Magnetic moments of Gd2Ru5Ga9 (I4/mmm)

The starting structure is that of Sm2Ru5Ga9 (I4/mmm), with Sm replaced by Gd.

Method
VASP relaxed the atoms and the lattice in PBE+U, with PBE PAW potentials (Ga_d, Ru_pv, Gd), a 520 eV cutoff, Gaussian smearing of 0.1 eV, U = 6 eV on Gd f and 5×5×5 k-points along the computed cell's own vectors. The spins are collinear and spin–orbit coupling is left out, so no moment has an orbital part. An atom's moment is the part within a sphere round it, so the atoms' moments needn't add up to the cell's. In a test, a search of spin orders like the one below ended with antiparallel spins for three in four known antiferromagnets, and with parallel ones for seven in eight ferromagnets.

Computing times, on virtual CPUs of a shared server
Method | k-points | Work | Runs | Total CPU time
PBE+U (VASP) | 5×5×5 | 1 cell of 16 atoms, relaxed | 6 | 6.3 h
A total includes any relaxation, mostly from another method's geometry, and further runs for band edges, spin states, other properties or references, whose cells and meshes can differ.

The PBE+U formation energy is against the pure elements, each relaxed by the same method, and has no fitted corrections. In a test on known compounds, such values lay typically 0.05 eV per atom from measured enthalpies, and over 0.18 in one case of ten. It doesn't show whether the crystal is stable against other compounds.

Structure
The crystal is tetragonal (I4/mmm). Its 16-atom cell in JSON:
{"lattice_angstrom": [[-6.1976, 0.0, 0.0], [0.0, 6.1976, 0.0], [3.0988, -3.0988, -6.7932]], "species": ["Ga", "Ga", "Ga", "Ga", "Ga", "Ga", "Ga", "Ga", "Ga", "Ru", "Ru", "Ru", "Ru", "Ru", "Gd", "Gd"], "fractional": [[0.3592, 0.3592, 0.2988], [0.0604, 0.6408, 0.7012], [0.9396, 0.9396, 0.2988], [0.9396, 0.3592, 0.2988], [0.6408, 0.6408, 0.7012], [0.0604, 0.0604, 0.7012], [0.6408, 0.0604, 0.7012], [0.5, 0.5, 0.0], [0.3592, 0.9396, 0.2988], [0.6805, 0.6805, 0.3611], [0.3195, 0.3195, 0.6389], [0.75, 0.25, 0.5], [0.25, 0.75, 0.5], [0.0, 0.0, 0.0], [0.5, 0.0, 0.0], [0.0, 0.5, 0.0]]}

Spin moments in μB, in the same order of atoms:
PBE+U: 0.00 0.00 0.00 0.00 0.00 0.00 0.00 0.00 0.00 0.00 0.00 0.00 0.00 0.00 6.91 −6.91

Results
Property | Method and value
Net spin moment of the 16-atom cell | PBE+U gives 0.00 μB
Formation energy | PBE+U gives −0.475 eV/atom
Volume | PBE+U gives 16.31 Å³ per atom

In PBE+U the state given has antiparallel spins that cancel, and no gap or one of under 0.1 eV. Its spins started with sizes of 7 μB on Gd. The crystal was first relaxed from a start with parallel spins, and one other pattern of signs was then tried at that geometry. That lay 6 meV per atom of Gd below the first state, so it was relaxed in its turn and is the one given. The first had parallel spins, with a net moment of 14.17 μB for this cell. So small a difference leaves the true order open. The relaxation kept the symmetry of the atoms and their starting spins. Any distortions of under 0.02 Å were then averaged out.